Relaxed structures: C8H6N2S6

Hydrostatic pressure was applied to C8H6N2S6. The atoms and the lattice relaxed at each pressure.

C8H6N2S6 (P21/c), relaxed in HSE06+D3 (VASP):
{"group": "P2_1/c", "cell": {"a": 4.214, "b": 9.997, "c": 14.877, "beta": 94.99}, "sites": [["C", "4e", 0.2389, 0.1429, 0.1685], ["C", "4e", 0.3526, 0.1227, 0.6288], ["C", "4e", 0.4512, 0.0389, 0.0341], ["C", "4e", 0.4781, 0.1838, 0.0365], ["H", "4e", 0.2226, 0.0723, 0.572], ["H", "4e", 0.2376, 0.1057, 0.6903], ["H", "4e", 0.4043, 0.5843, 0.8636], ["N", "4e", 0.356, 0.2347, 0.1118], ["S", "4e", 0.0775, 0.172, 0.2621], ["S", "4e", 0.2805, 0.5193, 0.6281], ["S", "4e", 0.3691, 0.7245, 0.04]]}

C8H6N2S6 (P21/c), relaxed in rVV10 (our DFT code):
{"group": "P2_1/c", "cell": {"a": 4.01, "b": 9.942, "c": 14.749, "beta": 95.71}, "sites": [["C", "4e", 0.2364, 0.1466, 0.1728], ["C", "4e", 0.3439, 0.1154, 0.629], ["C", "4e", 0.4518, 0.0403, 0.0347], ["C", "4e", 0.4748, 0.1862, 0.0364], ["H", "4e", 0.2037, 0.067, 0.5702], ["H", "4e", 0.2235, 0.0969, 0.6911], ["H", "4e", 0.4, 0.5751, 0.8636], ["N", "4e", 0.3516, 0.2391, 0.1135], ["S", "4e", 0.0717, 0.1781, 0.2692], ["S", "4e", 0.2839, 0.5198, 0.6326], ["S", "4e", 0.3738, 0.7193, 0.0435]]}

C8H6N2S6 (P21/c), relaxed in r2SCAN+D3(BJ) (our DFT code):
{"group": "P2_1/c", "cell": {"a": 4.028, "b": 9.933, "c": 14.802, "beta": 95.48}, "sites": [["C", "4e", 0.2352, 0.1449, 0.1707], ["C", "4e", 0.3468, 0.1187, 0.6287], ["C", "4e", 0.451, 0.0397, 0.0344], ["C", "4e", 0.4755, 0.1852, 0.0364], ["H", "4e", 0.2075, 0.0697, 0.5712], ["H", "4e", 0.2298, 0.1011, 0.6907], ["H", "4e", 0.3994, 0.5795, 0.8645], ["N", "4e", 0.3521, 0.2371, 0.1125], ["S", "4e", 0.0696, 0.1757, 0.2656], ["S", "4e", 0.2818, 0.5198, 0.6306], ["S", "4e", 0.3719, 0.7212, 0.0419]]}

C8H6N2S6 (P21/c), at 0.5 GPa, relaxed in HSE06+D3 (VASP):
{"group": "P2_1/c", "cell": {"a": 4.117, "b": 9.901, "c": 14.661, "beta": 95.55}, "sites": [["C", "4e", 0.237, 0.1425, 0.1712], ["C", "4e", 0.3453, 0.1204, 0.6309], ["C", "4e", 0.4508, 0.039, 0.0347], ["C", "4e", 0.4748, 0.1852, 0.0372], ["H", "4e", 0.2112, 0.07, 0.5729], ["H", "4e", 0.2271, 0.1037, 0.693], ["H", "4e", 0.4069, 0.5805, 0.8607], ["N", "4e", 0.352, 0.2359, 0.1137], ["S", "4e", 0.0752, 0.1716, 0.2664], ["S", "4e", 0.2822, 0.5208, 0.6302], ["S", "4e", 0.3749, 0.7214, 0.0405]]}

C8H6N2S6 (P21/c), at 1 GPa, relaxed in HSE06+D3 (VASP):
{"group": "P2_1/c", "cell": {"a": 3.986, "b": 9.829, "c": 14.675, "beta": 95.34}, "sites": [["C", "4e", 0.2348, 0.1429, 0.1723], ["C", "4e", 0.329, 0.1181, 0.6296], ["C", "4e", 0.4502, 0.0391, 0.0349], ["C", "4e", 0.4666, 0.1864, 0.0362], ["H", "4e", 0.1807, 0.0697, 0.5724], ["H", "4e", 0.2137, 0.1016, 0.6928], ["H", "4e", 0.4182, 0.5749, 0.8649], ["N", "4e", 0.3435, 0.2372, 0.1133], ["S", "4e", 0.072, 0.1723, 0.2681], ["S", "4e", 0.2888, 0.5217, 0.6322], ["S", "4e", 0.3905, 0.719, 0.0433]]}

C8H6N2S6 (P21/c), at 2 GPa, relaxed in HSE06+D3 (VASP):
{"group": "P2_1/c", "cell": {"a": 3.828, "b": 9.71, "c": 14.597, "beta": 95.47}, "sites": [["C", "4e", 0.2323, 0.1431, 0.1742], ["C", "4e", 0.3134, 0.1148, 0.6298], ["C", "4e", 0.4498, 0.0393, 0.0353], ["C", "4e", 0.4594, 0.1883, 0.0358], ["H", "4e", 0.1524, 0.0674, 0.5728], ["H", "4e", 0.1974, 0.099, 0.6939], ["H", "4e", 0.4262, 0.5688, 0.8658], ["N", "4e", 0.3353, 0.239, 0.1138], ["S", "4e", 0.0675, 0.1734, 0.2709], ["S", "4e", 0.2953, 0.5231, 0.6345], ["S", "4e", 0.4041, 0.7154, 0.0453]]}

C8H6N2S6 (P21/c), at 2 GPa, relaxed in rVV10 (our DFT code):
{"group": "P2_1/c", "cell": {"a": 3.753, "b": 9.708, "c": 14.645, "beta": 96.18}, "sites": [["C", "4e", 0.2307, 0.1457, 0.1758], ["C", "4e", 0.3148, 0.1101, 0.6301], ["C", "4e", 0.4507, 0.0404, 0.0354], ["C", "4e", 0.4607, 0.1895, 0.0363], ["H", "4e", 0.1459, 0.0634, 0.5726], ["H", "4e", 0.2004, 0.0932, 0.6946], ["H", "4e", 0.4176, 0.564, 0.8663], ["N", "4e", 0.3361, 0.2417, 0.1148], ["S", "4e", 0.0609, 0.1778, 0.2732], ["S", "4e", 0.2957, 0.5238, 0.636], ["S", "4e", 0.401, 0.7116, 0.0458]]}

C8H6N2S6 (P21/c), at 2 GPa, relaxed in r2SCAN+D3(BJ) (our DFT code):
{"group": "P2_1/c", "cell": {"a": 3.741, "b": 9.662, "c": 14.637, "beta": 96.04}, "sites": [["C", "4e", 0.2289, 0.1432, 0.1749], ["C", "4e", 0.3128, 0.1128, 0.631], ["C", "4e", 0.4497, 0.0396, 0.0354], ["C", "4e", 0.4586, 0.189, 0.0366], ["H", "4e", 0.1463, 0.0651, 0.5741], ["H", "4e", 0.1971, 0.0974, 0.6951], ["H", "4e", 0.4201, 0.5671, 0.8647], ["N", "4e", 0.3337, 0.2398, 0.1147], ["S", "4e", 0.0593, 0.1741, 0.2715], ["S", "4e", 0.2956, 0.525, 0.6349], ["S", "4e", 0.4045, 0.7119, 0.0445]]}
